Trigonal Sn2Zn2SeTe3 from first principles

Sn2Zn2SeTe3 was derived from Pb2Hg2SeTe3 (R-3m; itself made from PbTe by substitution) by replacing Pb by Sn, then replacing Hg by Zn.

How was it computed?
VASP relaxed the cell in r2SCAN, with PBE PAW potentials (Zn, Se, Sn_d, Te), a 450 eV cutoff, Gaussian smearing of 0.1 eV. A copy was also relaxed with PBEsol (VASP) and the machine-learned potential PET-OMAD-S.

Computing times, on virtual CPUs of a shared Intel Xeon server
Method | k-points | One run
r2SCAN (VASP) | 10×10×10 | 4 min on 16 CPUs
PBEsol (VASP) | 10×10×10 | 2.9 min on 4 CPUs
PET-OMAD-S | n/a | under 1 s on 1 CPU
One run is the wall time to compute the 8-atom cell from scratch, at fixed geometry with those k-points, plus any analysis of its bands, orbitals and charges, which differs between methods.

A machine-learned potential finds that this structure, once disturbed, distorts and gains at least 101 meV per atom. The density of states is a broadened average over interpolated bands, and can be 20% or more from the value at the Fermi level itself.

Where are the atoms?
data_Sn2Zn2SeTe3
_symmetry_space_group_name_H-M 'R-3m'
_symmetry_Int_Tables_number 166
_cell_length_a 4.184
_cell_length_b 4.184
_cell_length_c 41.653
_cell_angle_alpha 90
_cell_angle_beta 90
_cell_angle_gamma 120
loop_
_atom_site_label
_atom_site_fract_x
_atom_site_fract_y
_atom_site_fract_z
Se1 0 0 0
Te1 0 0 0.2611
Te2 0 0 0.5
Zn1 0 0 0.3674
Sn1 0 0 0.1192

What is known of its stability?
At 0 K, PET-OMAD-S finds it unstable, with imaginary vibration at the zone centre (down to 50i cm⁻¹).

What does the calculation predict?
Property | Method and value
Formation energy (eV/atom) | r2SCAN gives −0.257, PBEsol gives −0.237, PET-OMAD-S gives −0.252
Volume per atom (Å³) | r2SCAN gives 26.31, PBEsol gives 25.37, PET-OMAD-S gives 25.19
Bulk modulus (GPa) | PET-OMAD-S gives 54
Density of states at E_F (states/eV per atom) | r2SCAN gives 0.18, PBEsol gives 0.25

It has no band gap in r2SCAN.